Relaxed structures: MgZnO2

Biaxial strain was applied to MgZnO2 in the (001) plane. Positive strain is tensile. Indices refer to the conventional cell of the ordered crystal (Cm). On the hexagonal axes of the simpler crystal in which Mg and Zn aren't told apart, (001) is of the type {10-11}. The atoms and the rest of the lattice relaxed, so that the only stress is the imposed one.

MgZnO2 (Cm), -3% biaxial strain in the (001) plane, relaxed in PBEsol (VASP):
{"group": "Cm", "cell": {"a": 11.359, "b": 3.172, "c": 5.727, "beta": 116.9}, "sites": [["Mg", "2a", 0.004, 0, 0.3417], ["Mg", "2a", 0.2516, 0, 0.9235], ["O", "2a", 0.0569, 0.5, 0.2171], ["O", "2a", 0.0591, 0, 0.7192], ["O", "2a", 0.3047, 0, 0.6418], ["O", "2a", 0.3112, 0.5, 0.1435], ["Zn", "2a", 0.2521, 0.5, 0.4139], ["Zn", "2a", 0.4998, 0, 0.8387]]}

MgZnO2 (Cm), +3% biaxial strain in the (001) plane, relaxed in PBEsol (VASP):
{"group": "Cm", "cell": {"a": 11.646, "b": 3.368, "c": 5.498, "beta": 115.7}, "sites": [["Mg", "2a", 0.0015, 0, 0.6731], ["Mg", "2a", 0.2506, 0, 0.5776], ["O", "2a", 0.0586, 0.5, 0.8832], ["O", "2a", 0.0607, 0, 0.3862], ["O", "2a", 0.3075, 0, 0.9768], ["O", "2a", 0.3117, 0.5, 0.484], ["Zn", "2a", 0.2498, 0.5, 0.0863], ["Zn", "2a", 0.499, 0, 0.1721]]}

MgZnO2 (Cm), +3% biaxial strain in the (001) plane, other dimensions held, relaxed in PBEsol (VASP):
{"group": "Cm", "cell": {"a": 11.91, "b": 3.368, "c": 5.65, "beta": 117.45}, "sites": [["Mg", "2a", 0.002, 0, 0.6708], ["Mg", "2a", 0.2506, 0, 0.5781], ["O", "2a", 0.0583, 0.5, 0.8878], ["O", "2a", 0.0601, 0, 0.3898], ["O", "2a", 0.3072, 0, 0.9749], ["O", "2a", 0.3114, 0.5, 0.4817], ["Zn", "2a", 0.2505, 0.5, 0.0874], ["Zn", "2a", 0.4993, 0, 0.1688]]}
